Relaxed structures from a DFT study of interstitial W in Dy2O3 (Ia-3)

They can include metastable forms and reference structures, such as a clean host or a free molecule. Learned potentials proposed many of the starting structures, and made any amorphous part.

A periodic cell (Dy64O96W, charge +5, atomic moments summing to 0.9 μB), relaxed in r2SCAN:
161
Lattice="-10.5989 -10.5989 0 -10.5989 0 -10.5989 0 -10.5989 -10.5989" pbc="T T T"
O -12.122 -11.967 -20.168
O -14.857 -14.406 -19.829
O -17.261 -16.943 -19.701
Dy -12.933 -10.658 -18.626
Dy -13.583 -15.897 -18.538
Dy -15.908 -13.264 -18.224
Dy -10.551 -7.908 -18.232
O -17.271 -14.839 -17.395
O -14.525 -11.639 -17.39
O -9.176 -9.518 -17.446
O -16.935 -19.676 -17.264
O -14.84 -17.38 -17.278
O -11.682 -12.136 -17.333
O -19.707 -17.269 -16.94
O -14.394 -14.512 -16.944
O -11.948 -9.283 -16.594
Dy -10.174 -11.025 -16.273
Dy -13.246 -18.22 -15.9
Dy -15.885 -15.903 -15.902
Dy -10.612 -15.9 -15.903
Dy -18.544 -13.592 -15.888
Dy -13.281 -12.925 -15.941
Dy -5.301 -10.61 -15.883
Dy -7.886 -8.268 -15.944
O -17.395 -17.271 -14.869
O -14.421 -19.837 -14.85
O -12.076 -14.431 -14.823
O -9.024 -12.045 -14.781
O -13.911 -9.255 -14.833
W -11.819 -9.347 -14.68
O -11.911 -11.353 -14.551
O -9.842 -9.24 -14.598
O -11.667 -7.308 -14.572
O -11.645 -17.379 -14.532
O -16.94 -14.392 -14.53
O -14.836 -12.097 -14.5
O -14.528 -16.947 -14.405
O -19.838 -14.909 -14.416
O -9.234 -14.869 -14.368
O -6.767 -9.528 -14.415
Dy -15.891 -18.552 -13.586
Dy -10.552 -13.315 -13.556
Dy -18.153 -15.871 -13.257
Dy -12.909 -15.907 -13.248
Dy -8.267 -10.64 -13.199
Dy -2.98 -10.606 -13.249
Dy -12.952 -5.281 -13.189
Dy -13.794 -10.792 -13.094
Dy -10.593 -18.553 -12.917
Dy -15.942 -13.309 -12.872
Dy -5.302 -13.244 -12.909
O -11.967 -9.454 -12.718
Dy -10.386 -7.723 -12.727
O -11.962 -20.152 -12.074
O -9.217 -16.959 -12.075
O -14.518 -14.867 -12.084
O -17.261 -11.644 -12.087
O -6.689 -11.649 -12.093
O -11.624 -14.405 -11.963
O -20.156 -12.097 -11.959
O -9.566 -12.08 -11.953
O -14.822 -9.173 -11.996
O -4.253 -9.11 -11.966
O -6.331 -6.79 -11.973
O -9.13 -6.194 -11.999
O -11.669 -3.821 -11.97
O -3.821 -11.981 -11.652
O -9.133 -9.181 -11.675
O -12.014 -6.697 -11.668
O -12.089 -17.27 -11.642
O -17.388 -14.516 -11.63
O -6.794 -14.536 -11.637
O -14.47 -12.053 -11.526
Dy -7.95 -18.216 -10.597
Dy -15.891 -15.903 -10.601
Dy -10.592 -15.913 -10.6
Dy -5.32 -15.88 -10.575
Dy -13.236 -13.633 -10.574
Dy -18.552 -12.906 -10.595
Dy -7.933 -12.937 -10.582
Dy -5.296 -10.606 -10.607
Dy -2.647 -8.289 -10.604
Dy -13.303 -8.237 -10.585
Dy -13.27 -2.986 -10.606
Dy -15.939 -10.609 -10.546
Dy -10.517 -10.644 -10.518
Dy -7.892 -7.569 -10.546
Dy -10.59 -5.24 -10.538
O -12.072 -11.958 -9.598
O -17.375 -9.212 -9.556
O -6.813 -9.234 -9.557
O -14.379 -6.668 -9.582
O -3.811 -6.679 -9.563
O -9.099 -14.527 -9.534
O -9.1 -3.915 -9.534
O -11.655 -9.083 -9.346
O -9.547 -17.404 -9.209
O -14.861 -14.402 -9.215
O -16.953 -12.094 -9.217
O -6.359 -12.101 -9.221
O -9.555 -6.786 -9.225
O -11.965 -14.859 -9.086
O -9.232 -11.628 -9.102
O -3.932 -9.573 -9.1
O -14.518 -9.526 -9.12
O -1.074 -9.124 -9.124
O -6.683 -6.332 -9.101
O -11.988 -4.25 -9.11
O -9.242 -1.032 -9.052
Dy -10.61 -13.26 -8.283
Dy -5.325 -7.959 -8.336
Dy -15.887 -7.933 -8.28
Dy -10.605 -2.69 -8.342
Dy -8.264 -15.889 -7.96
Dy -18.154 -10.588 -7.995
Dy -12.92 -10.601 -7.956
Dy -3.025 -5.256 -8.004
Dy -7.601 -10.591 -7.942
Dy -8.291 -5.295 -7.937
Dy -10.596 -7.946 -7.617
Dy -5.303 -2.64 -7.607
O -14.541 -11.638 -6.793
O -9.213 -9.544 -6.801
O -4.399 -6.711 -6.755
O -1.414 -6.387 -6.783
O -11.963 -6.339 -6.8
O -6.682 -4.238 -6.794
O -9.575 -14.422 -6.657
O -11.656 -12.103 -6.683
O -6.297 -9.117 -6.66
O -9.57 -3.739 -6.645
O -12.09 -9.233 -6.383
O -6.777 -11.961 -6.319
O -9.102 -6.658 -6.335
O -3.811 -3.933 -6.341
O -6.861 -1.353 -6.329
Dy -2.869 -7.393 -5.466
Dy -10.558 -15.86 -5.357
Dy -13.251 -12.923 -5.3
Dy -5.337 -10.652 -5.343
Dy -10.595 -10.605 -5.301
Dy -7.939 -8.28 -5.298
Dy -5.363 -5.242 -5.305
Dy -7.902 -3.05 -5.282
O -9.097 -11.989 -4.243
O -6.777 -6.678 -4.226
O -1.513 -4.047 -4.243
O -9.513 -9.111 -3.93
O -3.91 -6.347 -3.86
O -6.345 -3.819 -3.903
O -4.263 -1.506 -3.932
O -11.967 -11.686 -3.806
O -6.553 -9.545 -3.785
Dy -10.595 -13.261 -2.979
Dy -5.308 -7.902 -2.943
Dy -8.273 -10.605 -2.649
Dy -7.615 -5.315 -2.626
O -3.93 -4.282 -1.51
O -6.313 -6.818 -1.366
O -9.093 -9.237 -1.039
Dy -10.585 -10.588 -0.004

A periodic cell (Dy32O48W, charge +6), relaxed in HSE06:
81
Lattice="0 0 -10.5989 0 10.5989 0 10.5989 0 0" pbc="T T T"
Dy 7.908 7.55 -10.566
O 3.188 1.346 -9.47
O 6.781 3.936 -9.539
O 1.51 6.689 -9.507
O 9.054 9.154 -9.487
W 1.249 1.249 -9.357
O 9.941 1.307 -9.332
O 1.137 3.186 -9.257
O 1.274 9.94 -9.297
O 3.901 4.226 -9.189
O 6.342 6.811 -9.209
O 4.226 9.141 -9.175
O 6.689 1.097 -9.095
O 9.266 6.273 -9.082
Dy 5.32 2.702 -8.232
Dy 10.545 7.867 -8.239
Dy 2.372 5.32 -7.902
Dy 7.566 5.329 -7.934
Dy 8.278 10.557 -7.899
Dy 3.175 10.379 -7.711
Dy 5.362 7.909 -7.568
O 1.35 1.138 -7.42
Dy 10.379 2.894 -7.431
O 3.932 6.306 -6.812
O 6.703 9.564 -6.794
O 4.226 1.416 -6.704
O 6.306 3.793 -6.672
O 9.126 4.409 -6.681
O 1.065 6.782 -6.668
O 9.592 9.129 -6.636
O 9.142 1.43 -6.379
O 1.415 3.9 -6.378
O 6.803 6.688 -6.323
O 3.923 9.126 -6.195
Dy 2.702 2.372 -5.285
Dy 5.328 5.329 -5.276
Dy 2.67 7.566 -5.276
Dy 7.958 8.274 -5.278
Dy 5.367 10.596 -5.254
Dy 7.909 3.036 -5.243
Dy 10.595 5.35 -5.237
Dy 10.515 10.597 -5.206
O 6.811 1.396 -4.263
O 3.792 3.932 -4.299
O 1.522 9.266 -4.331
O 9.11 6.691 -4.216
O 1.096 1.51 -3.916
O 9.563 3.809 -3.9
O 4.281 6.803 -3.917
O 6.388 9.111 -3.913
O 3.935 1.065 -3.822
O 6.687 4.281 -3.802
O 1.395 6.342 -3.794
O 9.27 9.61 -3.727
Dy 0.038 7.909 -3.056
Dy 5.328 2.671 -3.039
Dy 7.548 0.039 -2.695
Dy 3.035 5.363 -2.697
Dy 2.365 10.545 -2.738
Dy 8.273 5.326 -2.646
Dy 10.558 2.705 -2.325
Dy 5.325 7.959 -2.331
O 9.153 1.117 -1.55
O 4.408 3.925 -1.478
O 1.43 4.226 -1.463
O 6.691 6.389 -1.494
O 1.116 9.054 -1.451
O 3.968 9.593 -1.476
O 6.272 1.523 -1.338
O 9.61 6.876 -1.333
O 9.129 3.969 -1.011
O 3.809 6.704 -1.041
O 6.875 9.271 -0.994
O 1.309 1.272 -0.666
Dy 10.147 10.148 -0.457
Dy 2.894 3.173 -0.225
Dy 7.865 2.366 -0.06
Dy -0.001 5.397 -0.088
Dy 5.35 5.369 -0.008
Dy 2.705 8.279 -0.047
Dy 5.395 10.517 -0.006

A periodic cell (Dy32O48W, charge +5, net moment 1 μB), relaxed in HSE06:
81
Lattice="0 0 -10.5989 0 10.5989 0 10.5989 0 0" pbc="T T T"
Dy 7.901 2.373 -10.571
Dy 5.277 5.327 -10.557
Dy 7.932 7.582 -10.558
Dy 2.645 8.28 -10.562
Dy 2.692 3.034 -10.523
Dy 0.005 5.354 -10.517
Dy 0.08 10.596 -10.495
Dy 5.253 10.595 -10.538
O 6.81 3.932 -9.574
O 9.081 9.271 -9.592
O 3.795 1.391 -9.541
O 1.494 6.695 -9.493
O 9.511 1.515 -9.204
O 1.036 3.811 -9.179
O 6.323 6.808 -9.198
O 4.22 9.11 -9.193
O 6.671 1.068 -9.092
O 3.916 4.28 -9.078
O 9.208 6.354 -9.071
O 1.338 9.606 -9.031
Dy 5.272 2.669 -8.308
Dy 10.572 7.914 -8.318
Dy 3.048 0.033 -7.964
Dy 7.569 5.36 -7.968
Dy 8.25 10.563 -7.998
Dy 2.321 5.323 -7.921
Dy 0.036 2.703 -7.602
Dy 5.281 7.965 -7.601
O 1.424 1.093 -6.83
O 9.173 4.229 -6.761
O 3.909 6.388 -6.779
O 6.65 9.591 -6.767
O 6.197 3.92 -6.747
O 9.504 9.07 -6.722
O 4.301 1.527 -6.621
O 0.989 6.849 -6.607
O 1.479 3.955 -6.301
O 6.792 6.701 -6.318
O 3.75 9.271 -6.274
O 9.25 1.31 -5.951
Dy 0.421 10.178 -5.648
Dy 7.709 3.193 -5.45
Dy 2.699 2.349 -5.313
Dy 0 5.35 -5.333
Dy 5.243 5.367 -5.289
Dy 2.69 7.551 -5.25
Dy 7.91 8.289 -5.315
Dy 5.248 10.554 -5.289
O 7.275 1.339 -4.2
O 3.807 3.93 -4.222
O 9.088 6.676 -4.195
O 1.574 9.148 -4.157
W 9.36 1.278 -4.052
O 0.739 1.363 -3.995
O 9.512 3.301 -3.966
O 4.251 6.806 -3.889
O 6.339 9.104 -3.879
O 9.291 9.862 -3.941
O 3.924 1.088 -3.77
O 6.676 4.263 -3.842
O 1.331 6.285 -3.756
Dy 5.295 2.692 -2.923
Dy 0.031 7.897 -2.931
Dy 3.034 5.328 -2.615
Dy 8.24 5.319 -2.583
Dy 2.32 10.574 -2.582
Dy 7.421 10.399 -2.473
Dy 5.242 7.911 -2.25
O 9.234 1.175 -2.122
Dy 0.226 2.902 -2.141
O 6.673 6.312 -1.485
O 3.901 9.568 -1.47
O 6.375 1.429 -1.373
O 4.295 3.791 -1.352
O 1.478 4.413 -1.354
O 9.539 6.793 -1.348
O 1.008 9.133 -1.321
O 9.186 3.91 -1.051
O 1.457 1.433 -1.049
O 3.799 6.686 -1.001
O 6.698 9.143 -0.91

A periodic cell (Dy32O48W, charge +4, net moment 2 μB), relaxed in HSE06:
81
Lattice="0 0 -10.5989 0 10.5989 0 10.5989 0 0" pbc="T T T"
O 3.808 1.384 -9.576
O 6.773 3.943 -9.628
O 1.54 6.65 -9.534
O 4.189 9.097 -9.265
O 8.796 9.151 -9.324
O 9.527 1.494 -9.227
O 1.071 3.78 -9.221
O 6.603 7.078 -9.178
O 6.636 1.108 -9.094
O 3.949 4.3 -9.139
O 1.339 9.601 -9.131
O 9.191 6.551 -8.958
Dy 5.247 2.675 -8.306
Dy 0.277 7.927 -8.248
Dy 2.976 0.05 -7.98
Dy 7.705 5.022 -7.996
W 7.959 7.943 -7.956
Dy 8.212 0.265 -7.915
Dy 2.342 5.237 -7.931
Dy 5.041 7.959 -7.664
Dy 0.072 2.612 -7.605
O 6.726 9.335 -6.954
O 1.37 0.987 -6.773
O 9.281 4.179 -6.818
O 3.98 6.285 -6.781
O 4.248 1.508 -6.691
O 6.39 3.793 -6.684
O 9.314 8.808 -6.734
O 7.121 6.735 -6.588
O 1.129 6.79 -6.647
O 3.778 9.236 -6.378
O 9.144 1.344 -6.283
O 1.51 3.903 -6.336
Dy 5.254 0.022 -5.301
Dy 2.65 2.294 -5.295
Dy 7.982 2.975 -5.262
Dy 5.299 5.228 -5.277
Dy 0.024 5.279 -5.295
Dy 0.038 0.003 -5.243
Dy 2.689 7.59 -5.249
Dy 7.91 8.246 -5.008
O 6.782 1.363 -4.313
O 3.837 3.923 -4.287
O 1.52 9.207 -4.252
O 9.097 6.631 -4.201
O 1.03 1.462 -3.93
O 9.581 3.792 -3.923
O 4.324 6.769 -3.944
O 6.271 9.147 -3.923
O 3.933 1.022 -3.827
O 6.693 4.236 -3.804
O 1.402 6.323 -3.818
O 9.236 9.525 -3.789
Dy 5.302 2.636 -3.006
Dy 0.062 7.917 -2.999
Dy 7.6 0.063 -2.671
Dy 3.007 5.288 -2.663
Dy 8.317 5.225 -2.642
Dy 2.311 10.598 -2.65
Dy 0.017 2.651 -2.307
Dy 5.257 7.97 -2.314
O 9.224 1.052 -1.509
O 1.386 4.266 -1.486
O 6.681 6.361 -1.524
O 3.916 9.563 -1.495
O 6.336 1.496 -1.39
O 4.289 3.825 -1.383
O 9.646 6.739 -1.39
O 0.995 9.117 -1.369
O 3.798 6.679 -1.061
O 6.82 9.255 -1.112
O 1.481 1.364 -1.026
O 9.136 3.924 -1
Dy 8.007 7.64 -0.305
Dy 7.936 2.312 -0.051
Dy 5.28 5.284 -0.07
Dy 2.629 8.296 -0.064
Dy 5.294 0.008 -0.018
Dy 0.019 0.059 -0.036
Dy 2.668 2.994 -0.018
Dy 0.064 5.265 -0.012

A periodic cell (Dy32O48W, charge +3, net moment 3 μB), relaxed in HSE06:
81
Lattice="0 0 -10.5989 0 10.5989 0 10.5989 0 0" pbc="T T T"
Dy 0.044 5.281 -10.597
O 3.812 1.38 -9.576
O 6.772 3.921 -9.616
O 1.531 6.663 -9.538
O 8.969 9.167 -9.358
O 4.216 9.085 -9.265
O 9.54 1.516 -9.236
O 1.061 3.792 -9.222
O 6.557 6.932 -9.18
O 6.65 1.087 -9.098
O 3.944 4.294 -9.127
O 1.382 9.603 -9.144
O 9.183 6.541 -8.966
Dy 5.255 2.661 -8.31
Dy 0.246 7.969 -8.258
Dy 2.992 0.036 -7.978
Dy 7.656 5.058 -7.982
W 7.958 7.943 -7.956
Dy 8.261 0.229 -7.93
Dy 2.326 5.251 -7.934
Dy 5.072 7.917 -7.654
Dy 0.064 2.626 -7.602
O 6.734 9.345 -6.946
O 1.375 0.993 -6.785
O 9.267 4.2 -6.814
O 3.936 6.283 -6.768
O 4.257 1.496 -6.689
O 6.377 3.771 -6.676
O 9.361 8.954 -6.731
O 6.948 6.719 -6.554
O 1.103 6.801 -6.647
O 3.787 9.223 -6.374
O 9.145 1.366 -6.296
O 1.507 3.907 -6.336
Dy 5.275 0.007 -5.315
Dy 2.655 2.291 -5.3
Dy 7.981 2.977 -5.263
Dy 0.015 5.287 -5.3
Dy 5.318 5.259 -5.293
Dy 2.676 7.59 -5.251
Dy 0.022 10.584 -5.272
Dy 7.933 8.245 -5.071
O 6.787 1.359 -4.308
O 3.837 3.924 -4.286
O 1.511 9.21 -4.254
O 9.101 6.634 -4.212
O 1.029 1.466 -3.937
O 9.579 3.796 -3.92
O 4.31 6.772 -3.941
O 6.299 9.13 -3.934
O 3.94 1.014 -3.834
O 6.692 4.242 -3.805
O 1.396 6.322 -3.809
O 9.239 9.524 -3.785
Dy 5.304 2.64 -3.009
Dy 0.053 7.92 -2.99
Dy 2.307 0 -2.653
Dy 7.605 0.049 -2.674
Dy 3.012 5.287 -2.66
Dy 8.312 5.239 -2.639
Dy 0.014 2.648 -2.304
Dy 5.266 7.966 -2.323
O 9.225 1.045 -1.508
O 1.378 4.273 -1.479
O 6.678 6.362 -1.528
O 3.922 9.564 -1.504
O 6.338 1.49 -1.393
O 4.289 3.821 -1.376
O 9.618 6.756 -1.379
O 1.008 9.114 -1.372
O 3.807 6.676 -1.059
O 6.817 9.252 -1.1
O 1.481 1.363 -1.027
O 9.13 3.928 -1.005
Dy 7.984 7.641 -0.242
Dy 7.936 2.309 -0.05
Dy 2.642 8.296 -0.062
Dy 0 0.028 -0.019
Dy 5.303 0 -0.013
Dy 2.663 2.997 -0.013
Dy 5.296 5.302 -0.041

A periodic cell (Dy32O48W, charge +2, net moment 2 μB), relaxed in HSE06:
81
Lattice="0 0 -10.5989 0 10.5989 0 10.5989 0 0" pbc="T T T"
Dy 0.015 5.3 -10.58
O 3.803 1.385 -9.569
O 6.765 3.919 -9.601
O 1.526 6.671 -9.536
O 9.033 9.194 -9.38
O 4.218 9.089 -9.259
O 9.539 1.533 -9.236
O 1.047 3.801 -9.214
O 6.495 6.87 -9.17
O 6.647 1.084 -9.103
O 3.93 4.291 -9.11
O 1.393 9.606 -9.143
O 9.189 6.515 -8.98
Dy 5.256 2.66 -8.304
Dy 0.217 7.985 -8.257
Dy 2.99 0.036 -7.97
Dy 7.628 5.096 -7.963
Dy 8.27 0.201 -7.934
Dy 2.308 5.261 -7.927
W 7.949 7.948 -7.949
Dy 0.042 2.637 -7.593
Dy 5.081 7.911 -7.64
O 6.708 9.381 -6.917
O 1.369 1.006 -6.787
O 9.251 4.213 -6.794
O 3.906 6.289 -6.753
O 4.252 1.496 -6.683
O 6.359 3.764 -6.661
O 9.402 9.026 -6.727
O 1.081 6.807 -6.638
O 6.865 6.702 -6.517
O 3.773 9.225 -6.361
O 9.132 1.378 -6.296
O 1.496 3.913 -6.328
Dy 2.648 2.292 -5.295
Dy 7.969 2.983 -5.257
Dy 0.002 5.294 -5.289
Dy 5.316 5.279 -5.293
Dy 0.001 10.578 -5.282
Dy 5.284 10.596 -5.317
Dy 2.659 7.593 -5.244
Dy 7.934 8.248 -5.145
O 6.782 1.361 -4.295
O 3.822 3.927 -4.275
O 9.095 6.641 -4.217
O 1.496 9.216 -4.249
O 1.022 1.476 -3.932
O 9.568 3.802 -3.908
O 4.292 6.778 -3.929
O 6.301 9.126 -3.932
O 3.933 1.016 -3.829
O 6.681 4.249 -3.795
O 1.382 6.33 -3.793
O 9.232 9.537 -3.781
Dy 5.294 2.644 -3.004
Dy 0.024 7.931 -2.98
Dy 7.598 0.032 -2.67
Dy 2.294 0.006 -2.65
Dy 3.004 5.291 -2.648
Dy 8.299 5.265 -2.628
Dy 0.005 2.653 -2.294
Dy 5.274 7.965 -2.318
O 9.217 1.048 -1.503
O 1.366 4.281 -1.469
O 6.665 6.359 -1.517
O 3.917 9.566 -1.505
O 6.33 1.495 -1.39
O 4.277 3.821 -1.366
O 9.596 6.77 -1.366
O 1.007 9.118 -1.369
O 6.803 9.255 -1.081
O 1.477 1.37 -1.023
O 9.115 3.936 -1.004
O 3.802 6.68 -1.049
Dy 7.963 7.648 -0.153
Dy 2.639 8.303 -0.054
Dy 5.297 0.003 -0.009
Dy 10.581 0.018 -0.005
Dy 7.928 2.314 -0.041
Dy 2.65 3.005 -0.003
Dy 5.298 5.318 -0.016

A periodic cell (Dy32O48W, charge +1, net moment 1 μB), relaxed in HSE06:
81
Lattice="0 0 -10.5989 0 10.5989 0 10.5989 0 0" pbc="T T T"
Dy 10.572 0 -10.59
Dy -0.001 5.306 -10.571
O 3.8 1.383 -9.564
O 6.762 3.912 -9.6
O 1.528 6.66 -9.547
O 9.055 9.196 -9.422
O 4.224 9.104 -9.254
O 9.548 1.528 -9.237
O 1.049 3.8 -9.218
O 6.475 6.841 -9.196
O 6.643 1.075 -9.105
O 3.929 4.28 -9.112
O 9.196 6.473 -9.053
O 1.385 9.599 -9.134
Dy 5.269 2.66 -8.299
Dy 0.152 7.964 -8.262
Dy 2.984 0.023 -7.963
Dy 7.635 5.145 -7.965
Dy 8.262 0.153 -7.932
Dy 2.314 5.274 -7.934
W 7.949 7.948 -7.949
Dy 0.03 2.637 -7.598
Dy 5.147 7.932 -7.635
O 1.369 1.017 -6.785
O 9.254 4.222 -6.793
O 3.914 6.297 -6.763
O 6.702 9.423 -6.844
O 4.249 1.497 -6.679
O 6.349 3.769 -6.66
O 9.422 9.055 -6.701
O 1.075 6.793 -6.643
O 6.843 6.7 -6.474
O 9.136 1.385 -6.296
O 1.499 3.914 -6.333
O 3.77 9.236 -6.35
Dy 2.648 2.297 -5.295
Dy 7.963 2.984 -5.276
Dy 0.003 5.295 -5.295
Dy 5.326 5.298 -5.307
Dy 2.66 7.596 -5.27
Dy 5.299 10.59 -5.326
Dy 10.591 10.57 -5.298
Dy 7.932 8.262 -5.147
O 6.786 1.368 -4.28
O 3.824 3.931 -4.274
O 9.104 6.643 -4.223
O 1.5 9.217 -4.248
O 1.025 1.473 -3.932
O 9.564 3.797 -3.914
O 4.281 6.785 -3.929
O 6.298 9.134 -3.913
O 3.932 1.023 -3.824
O 6.679 4.248 -3.799
O 1.384 6.333 -3.799
O 9.236 9.547 -3.77
Dy 5.293 2.647 -3.002
Dy 0.023 7.934 -2.985
Dy 7.598 0.028 -2.659
Dy 3.001 5.293 -2.651
Dy 2.297 0.004 -2.647
Dy 8.3 5.269 -2.639
Dy 0.005 2.65 -2.296
Dy 5.276 7.962 -2.313
O 9.218 1.049 -1.499
O 1.367 4.274 -1.474
O 6.661 6.349 -1.528
O 3.914 9.563 -1.499
O 6.333 1.5 -1.384
O 4.274 3.824 -1.367
O 9.599 6.762 -1.385
O 1.017 9.111 -1.369
O 6.793 9.253 -1.075
O 1.474 1.366 -1.024
O 9.112 3.929 -1.018
O 3.799 6.679 -1.05
Dy 7.965 7.634 -0.151
Dy 5.296 0.002 -0.003
Dy 7.935 2.313 -0.023
Dy 2.65 3 -0.003
Dy 5.306 5.326 0
Dy 2.639 8.299 -0.028

A periodic cell (Dy32O48W), relaxed in HSE06:
81
Lattice="0 0 -10.5989 0 10.5989 0 10.5989 0 0" pbc="T T T"
Dy 5.316 5.319 -10.587
Dy 10.587 5.316 -10.576
Dy 5.31 10.587 -10.587
Dy 10.578 10.587 -10.581
O 3.8 1.385 -9.562
O 6.779 3.909 -9.59
O 1.526 6.652 -9.549
O 9.119 9.187 -9.451
O 4.205 9.11 -9.258
O 9.549 1.525 -9.245
O 1.042 3.797 -9.222
O 6.446 6.777 -9.187
O 6.639 1.093 -9.111
O 3.928 4.273 -9.11
O 9.187 6.446 -9.117
O 1.388 9.589 -9.117
Dy 5.276 2.666 -8.297
Dy 0.113 7.933 -8.248
Dy 2.983 0.025 -7.962
Dy 8.249 0.111 -7.963
W 7.947 7.95 -7.951
Dy 7.649 5.186 -7.934
Dy 2.315 5.273 -7.935
Dy 0.022 2.631 -7.6
Dy 5.187 7.963 -7.648
O 1.371 1.024 -6.787
O 9.258 4.203 -6.786
O 3.911 6.307 -6.78
O 6.71 9.45 -6.778
O 4.256 1.5 -6.675
O 6.348 3.772 -6.652
O 9.449 9.117 -6.711
O 1.095 6.786 -6.639
O 6.78 6.711 -6.447
O 9.118 1.387 -6.307
O 1.498 3.913 -6.334
O 3.773 9.244 -6.348
Dy 2.651 2.296 -5.294
Dy 7.963 2.983 -5.273
Dy 5.321 5.311 -5.317
Dy 10.586 5.31 -5.311
Dy 2.667 7.599 -5.276
Dy 5.31 10.58 -5.319
Dy 10.581 10.575 -5.311
Dy 7.963 8.248 -5.185
O 6.787 1.37 -4.273
O 3.814 3.931 -4.27
O 1.502 9.221 -4.256
O 9.111 6.638 -4.204
O 1.029 1.483 -3.931
O 9.563 3.799 -3.913
O 4.274 6.787 -3.928
O 6.308 9.118 -3.91
O 3.931 1.028 -3.813
O 6.675 4.255 -3.797
O 1.385 6.334 -3.801
O 9.245 9.548 -3.772
Dy 5.294 2.65 -3.002
Dy 0.025 7.934 -2.984
Dy 2.297 0.004 -2.651
Dy 7.6 0.021 -2.667
Dy 3.002 5.293 -2.647
Dy 8.297 5.276 -2.631
Dy 0.004 2.647 -2.296
Dy 5.273 7.962 -2.315
O 9.222 1.041 -1.501
O 1.367 4.269 -1.484
O 6.652 6.348 -1.525
O 3.913 9.562 -1.497
O 6.334 1.497 -1.385
O 4.269 3.813 -1.367
O 9.589 6.778 -1.388
O 1.024 9.109 -1.37
O 6.786 9.257 -1.093
O 1.485 1.367 -1.029
O 9.11 3.927 -1.025
O 3.797 6.675 -1.042
Dy 7.934 7.648 -0.111
Dy 7.935 2.314 -0.025
Dy 2.647 3.001 -0.004
Dy 2.632 8.297 -0.022

A periodic cell (Dy32O48W, charge +6), relaxed in DD-RSH-CAM:
81
Lattice="0 0 -10.5989 0 10.5989 0 10.5989 0 0" pbc="T T T"
Dy 7.908 7.55 -10.569
O 3.171 1.348 -9.471
O 6.78 3.936 -9.537
O 1.506 6.689 -9.507
O 9.055 9.15 -9.487
W 1.245 1.245 -9.359
O 9.949 1.299 -9.331
O 1.136 3.169 -9.257
O 1.274 9.949 -9.305
O 3.902 4.227 -9.186
O 6.344 6.81 -9.208
O 4.227 9.145 -9.177
O 6.689 1.098 -9.098
O 9.264 6.277 -9.084
Dy 5.324 2.706 -8.228
Dy 10.545 7.866 -8.239
Dy 2.376 5.324 -7.898
Dy 7.569 5.329 -7.933
Dy 8.282 10.557 -7.901
Dy 3.179 10.387 -7.714
Dy 5.361 7.91 -7.568
O 1.349 1.136 -7.435
Dy 10.387 2.89 -7.425
O 3.932 6.311 -6.808
O 6.707 9.563 -6.794
O 4.227 1.419 -6.702
O 6.31 3.797 -6.672
O 9.129 4.404 -6.679
O 1.067 6.781 -6.669
O 9.588 9.127 -6.637
O 9.145 1.428 -6.378
O 1.418 3.902 -6.378
O 6.801 6.689 -6.325
O 3.925 9.129 -6.2
Dy 2.706 2.377 -5.28
Dy 5.329 5.33 -5.276
Dy 2.671 7.569 -5.276
Dy 7.956 8.27 -5.277
Dy 5.367 10.597 -5.255
Dy 7.91 3.036 -5.243
Dy 10.597 5.349 -5.237
Dy 10.516 10.593 -5.207
O 6.809 1.397 -4.26
O 3.796 3.932 -4.294
O 1.52 9.264 -4.327
O 9.113 6.69 -4.216
O 1.097 1.507 -3.915
O 9.562 3.811 -3.897
O 4.279 6.801 -3.916
O 6.388 9.114 -3.914
O 3.935 1.068 -3.824
O 6.688 4.279 -3.804
O 1.396 6.345 -3.795
O 9.268 9.609 -3.732
Dy 0.035 7.909 -3.055
Dy 5.328 2.672 -3.036
Dy 7.549 0.036 -2.695
Dy 3.035 5.362 -2.695
Dy 2.365 10.546 -2.739
Dy 8.27 5.327 -2.648
Dy 10.557 2.703 -2.322
Dy 5.327 7.957 -2.334
O 9.15 1.117 -1.548
O 4.405 3.927 -1.476
O 1.428 4.227 -1.46
O 6.69 6.389 -1.492
O 1.117 9.056 -1.455
O 3.967 9.588 -1.478
O 6.276 1.52 -1.34
O 9.608 6.872 -1.335
O 9.127 3.968 -1.016
O 3.81 6.708 -1.042
O 6.871 9.269 -0.996
O 1.3 1.274 -0.655
Dy 10.142 10.143 -0.461
Dy 2.891 3.18 -0.218
Dy 7.864 2.366 -0.06
Dy 10.593 5.397 -0.087
Dy 5.349 5.369 -0.007
Dy 2.702 8.283 -0.046
Dy 5.395 10.517 -0.011
